Relaxed structures: Ti2NbN3

Films of Ti2NbN3 with (010) faces were cut to different thicknesses. Each has the bulk's composition, and bare surfaces. The in-plane lattice was held at the bulk's, and all atoms relaxed.

The (010) surface of Ti2NbN3 (Immm), 4.3 Å film, relaxed in PBE (GPAW):
12
Lattice="9.1649 0 0 0 3.036 0 0 0 15.1561" pbc="T T F"
N 0 0 6.426
N 3.003 0 6.429
N 6.162 0 6.429
Ti 1.513 1.518 6.628
Nb 4.582 1.518 6.608
Ti 7.652 1.518 6.628
Nb 0 0 8.548
Ti 3.07 0 8.528
Ti 6.095 0 8.528
N 1.579 1.518 8.727
N 4.582 1.518 8.73
N 7.586 1.518 8.727

The (010) surface of Ti2NbN3 (Immm), 6.5 Å film, relaxed in PBE (GPAW):
18
Lattice="9.1649 0 0 0 3.036 0 0 0 17.3123" pbc="T T F"
N 0 0 6.397
N 3.012 0 6.413
N 6.153 0 6.413
Ti 1.509 1.518 6.649
Ti 7.656 1.518 6.649
Nb 4.582 1.518 6.666
Nb 0 0 8.656
Ti 3.053 0 8.656
Ti 6.112 0 8.656
N 1.586 1.518 8.656
N 4.582 1.518 8.656
N 7.579 1.518 8.656
Nb 4.582 1.518 10.647
Ti 1.509 1.518 10.663
Ti 7.656 1.518 10.663
N 0 0 10.916
N 3.012 0 10.899
N 6.153 0 10.899

The (010) surface of Ti2NbN3 (Immm), 8.6 Å film, relaxed in PBE (GPAW):
24
Lattice="9.1649 0 0 0 3.036 0 0 0 19.4684" pbc="T T F"
N 0 0 6.425
N 3.01 0 6.411
N 6.155 0 6.411
Ti 1.518 1.518 6.62
Nb 4.582 1.518 6.619
Ti 7.647 1.518 6.62
Nb 0 0 8.646
Ti 3.056 0 8.626
Ti 6.109 0 8.626
N 1.586 1.518 8.66
N 4.582 1.518 8.651
N 7.579 1.518 8.66
N 0 0 10.817
N 2.996 0 10.808
N 6.168 0 10.808
Ti 1.526 1.518 10.842
Nb 4.582 1.518 10.822
Ti 7.639 1.518 10.842
Nb 0 0 12.85
Ti 3.064 0 12.849
Ti 6.101 0 12.849
N 4.582 1.518 13.044
N 1.572 1.518 13.058
N 7.593 1.518 13.058
